Relaxed structures: RhCo6Ni5

A uniaxial stress strained RhCo6Ni5 along [0001]. Positive strain is tensile. The atoms and the rest of the lattice relaxed, so that the only stress is the imposed one.

RhCo6Ni5 (P3m1), -0.8% uniaxial strain along [0001], spin-polarized, relaxed in PBE:
{"group": "P3m1", "cell": {"a": 2.536, "c": 24.182}, "sites": [["Co", "1b", "1/3", "2/3", 0.3805], ["Co", "1b", "1/3", "2/3", 0.7091], ["Co", "1b", "1/3", "2/3", 0.8731], ["Co", "1c", "2/3", "1/3", 0.4609], ["Co", "1c", "2/3", "1/3", 0.79], ["Co", "1c", "2/3", "1/3", 0.9541], ["Ni", "1b", "1/3", "2/3", 0.0361], ["Ni", "1b", "1/3", "2/3", 0.5433], ["Ni", "1c", "2/3", "1/3", 0.1195], ["Ni", "1c", "2/3", "1/3", 0.2979], ["Ni", "1c", "2/3", "1/3", 0.6271], ["Rh", "1b", "1/3", "2/3", 0.2083]]}

RhCo6Ni5 (P3m1), +0.8% uniaxial strain along [0001], spin-polarized, relaxed in PBE:
{"group": "P3m1", "cell": {"a": 2.527, "c": 24.572}, "sites": [["Co", "1b", "1/3", "2/3", 0.3805], ["Co", "1b", "1/3", "2/3", 0.7093], ["Co", "1b", "1/3", "2/3", 0.8732], ["Co", "1c", "2/3", "1/3", 0.4608], ["Co", "1c", "2/3", "1/3", 0.79], ["Co", "1c", "2/3", "1/3", 0.954], ["Ni", "1b", "1/3", "2/3", 0.036], ["Ni", "1b", "1/3", "2/3", 0.5432], ["Ni", "1c", "2/3", "1/3", 0.1196], ["Ni", "1c", "2/3", "1/3", 0.2979], ["Ni", "1c", "2/3", "1/3", 0.6272], ["Rh", "1b", "1/3", "2/3", 0.2083]]}

RhCo6Ni5 (P3m1), +1.6% uniaxial strain along [0001], spin-polarized, relaxed in PBE:
{"group": "P3m1", "cell": {"a": 2.522, "c": 24.767}, "sites": [["Co", "1b", "1/3", "2/3", 0.3806], ["Co", "1b", "1/3", "2/3", 0.7094], ["Co", "1b", "1/3", "2/3", 0.8732], ["Co", "1c", "2/3", "1/3", 0.4608], ["Co", "1c", "2/3", "1/3", 0.79], ["Co", "1c", "2/3", "1/3", 0.9539], ["Ni", "1b", "1/3", "2/3", 0.036], ["Ni", "1b", "1/3", "2/3", 0.5431], ["Ni", "1c", "2/3", "1/3", 0.1197], ["Ni", "1c", "2/3", "1/3", 0.2979], ["Ni", "1c", "2/3", "1/3", 0.6272], ["Rh", "1b", "1/3", "2/3", 0.2083]]}

RhCo6Ni5 (P3m1), +1.6% uniaxial strain along [0001], other dimensions held, spin-polarized, relaxed in PBE:
{"group": "P3m1", "cell": {"a": 2.531, "c": 24.767}, "sites": [["Co", "1b", "1/3", "2/3", 0.3805], ["Co", "1b", "1/3", "2/3", 0.7094], ["Co", "1b", "1/3", "2/3", 0.8732], ["Co", "1c", "2/3", "1/3", 0.4608], ["Co", "1c", "2/3", "1/3", 0.79], ["Co", "1c", "2/3", "1/3", 0.9539], ["Ni", "1b", "1/3", "2/3", 0.036], ["Ni", "1b", "1/3", "2/3", 0.5431], ["Ni", "1c", "2/3", "1/3", 0.1197], ["Ni", "1c", "2/3", "1/3", 0.2979], ["Ni", "1c", "2/3", "1/3", 0.6272], ["Rh", "1b", "1/3", "2/3", 0.2083]]}
